Relaxed structures: SiGe

Biaxial strain was applied to SiGe in the (111) plane. Positive strain is tensile. The atoms and the rest of the lattice relaxed, so that the only stress is the imposed one.

SiGe (F-43m), relaxed in LC-ωPBE (VASP):
{"group": "F-43m", "cell": {"a": 5.462}, "sites": [["Ge", "4a", 0, 0, 0], ["Si", "4d", 0.25, 0.25, 0.75]]}

SiGe (F-43m), +1.2% biaxial strain in the (111) plane, relaxed in r2SCAN (VASP):
{"group": "R3m", "cell": {"a": 3.967, "c": 9.563}, "sites": [["Ge", "3a", 0, 0, 0.0006], ["Si", "3a", 0, 0, 0.7494]]}

SiGe (F-43m), +1.2% biaxial strain in the (111) plane, relaxed in PBEsol (Quantum ESPRESSO):
{"group": "R3m", "cell": {"a": 3.963, "c": 9.548}, "sites": [["Ge", "3a", 0, 0, 0.9993], ["Si", "3a", 0, 0, 0.2507]]}

SiGe (F-43m), +1.2% biaxial strain in the (111) plane, relaxed in WC (GPAW):
{"group": "R3m", "cell": {"a": 3.976, "c": 9.576}, "sites": [["Ge", "3a", 0, 0, 0.9993], ["Si", "3a", 0, 0, 0.2507]]}

SiGe (F-43m), +1.2% biaxial strain in the (111) plane, relaxed in HSE06 (VASP):
{"group": "R3m", "cell": {"a": 3.97, "c": 9.57}, "sites": [["Ge", "3a", 0, 0, 0.9994], ["Si", "3a", 0, 0, 0.2506]]}

SiGe (F-43m), +1.2% biaxial strain in the (111) plane, relaxed in LC-ωPBE (VASP):
{"group": "R3m", "cell": {"a": 3.909, "c": 9.419}, "sites": [["Ge", "3a", 0, 0, 0.9993], ["Si", "3a", 0, 0, 0.2507]]}

SiGe (F-43m), +2.4% biaxial strain in the (111) plane, relaxed in r2SCAN (VASP):
{"group": "R3m", "cell": {"a": 4.014, "c": 9.526}, "sites": [["Ge", "3a", 0, 0, 0.9988], ["Si", "3a", 0, 0, 0.2512]]}

SiGe (F-43m), +2.4% biaxial strain in the (111) plane, relaxed in PBEsol (Quantum ESPRESSO):
{"group": "R3m", "cell": {"a": 4.01, "c": 9.507}, "sites": [["Ge", "3a", 0, 0, 0.9986], ["Si", "3a", 0, 0, 0.2514]]}

SiGe (F-43m), +2.4% biaxial strain in the (111) plane, relaxed in WC (GPAW):
{"group": "R3m", "cell": {"a": 4.023, "c": 9.532}, "sites": [["Ge", "3a", 0, 0, 0.9986], ["Si", "3a", 0, 0, 0.2514]]}

SiGe (F-43m), +2.4% biaxial strain in the (111) plane, relaxed in HSE06 (VASP):
{"group": "R3m", "cell": {"a": 4.017, "c": 9.533}, "sites": [["Ge", "3a", 0, 0, 0.9988], ["Si", "3a", 0, 0, 0.2512]]}

SiGe (F-43m), +2.4% biaxial strain in the (111) plane, relaxed in LC-ωPBE (VASP):
{"group": "R3m", "cell": {"a": 3.955, "c": 9.354}, "sites": [["Ge", "3a", 0, 0, 0.0015], ["Si", "3a", 0, 0, 0.7485]]}

SiGe (F-43m), +3.6% biaxial strain in the (111) plane, relaxed in r2SCAN (VASP):
{"group": "R3m", "cell": {"a": 4.061, "c": 9.491}, "sites": [["Ge", "3a", 0, 0, 0.9982], ["Si", "3a", 0, 0, 0.2518]]}

SiGe (F-43m), +3.6% biaxial strain in the (111) plane, relaxed in PBEsol (Quantum ESPRESSO):
{"group": "R3m", "cell": {"a": 4.057, "c": 9.463}, "sites": [["Ge", "3a", 0, 0, 0.9979], ["Si", "3a", 0, 0, 0.2521]]}

SiGe (F-43m), +3.6% biaxial strain in the (111) plane, relaxed in WC (GPAW):
{"group": "R3m", "cell": {"a": 4.07, "c": 9.486}, "sites": [["Ge", "3a", 0, 0, 0.9979], ["Si", "3a", 0, 0, 0.2521]]}

SiGe (F-43m), +3.6% biaxial strain in the (111) plane, relaxed in HSE06 (VASP):
{"group": "R3m", "cell": {"a": 4.064, "c": 9.494}, "sites": [["Ge", "3a", 0, 0, 0.0018], ["Si", "3a", 0, 0, 0.7482]]}

SiGe (F-43m), +3.6% biaxial strain in the (111) plane, relaxed in LC-ωPBE (VASP):
{"group": "R3m", "cell": {"a": 4.001, "c": 9.315}, "sites": [["Ge", "3a", 0, 0, 0.9979], ["Si", "3a", 0, 0, 0.2521]]}

SiGe (F-43m), +3.6% biaxial strain in the (111) plane, other dimensions held, relaxed in r2SCAN (VASP):
{"group": "R3m", "cell": {"a": 4.061, "c": 9.602}, "sites": [["Ge", "3a", 0, 0, 0.9987], ["Si", "3a", 0, 0, 0.2513]]}

SiGe (F-43m), +3.6% biaxial strain in the (111) plane, other dimensions held, relaxed in PBEsol (Quantum ESPRESSO):
{"group": "R3m", "cell": {"a": 4.057, "c": 9.593}, "sites": [["Ge", "3a", 0, 0, 0.9986], ["Si", "3a", 0, 0, 0.2514]]}

SiGe (F-43m), +3.6% biaxial strain in the (111) plane, other dimensions held, relaxed in WC (GPAW):
{"group": "R3m", "cell": {"a": 4.07, "c": 9.623}, "sites": [["Ge", "3a", 0, 0, 0.9986], ["Si", "3a", 0, 0, 0.2514]]}

SiGe (F-43m), +3.6% biaxial strain in the (111) plane, other dimensions held, relaxed in HSE06 (VASP):
{"group": "R3m", "cell": {"a": 4.064, "c": 9.609}, "sites": [["Ge", "3a", 0, 0, 0.0013], ["Si", "3a", 0, 0, 0.7487]]}

SiGe (F-43m), +3.6% biaxial strain in the (111) plane, other dimensions held, relaxed in LC-ωPBE (VASP):
{"group": "R3m", "cell": {"a": 4.001, "c": 9.461}, "sites": [["Ge", "3a", 0, 0, 0.9986], ["Si", "3a", 0, 0, 0.2514]]}
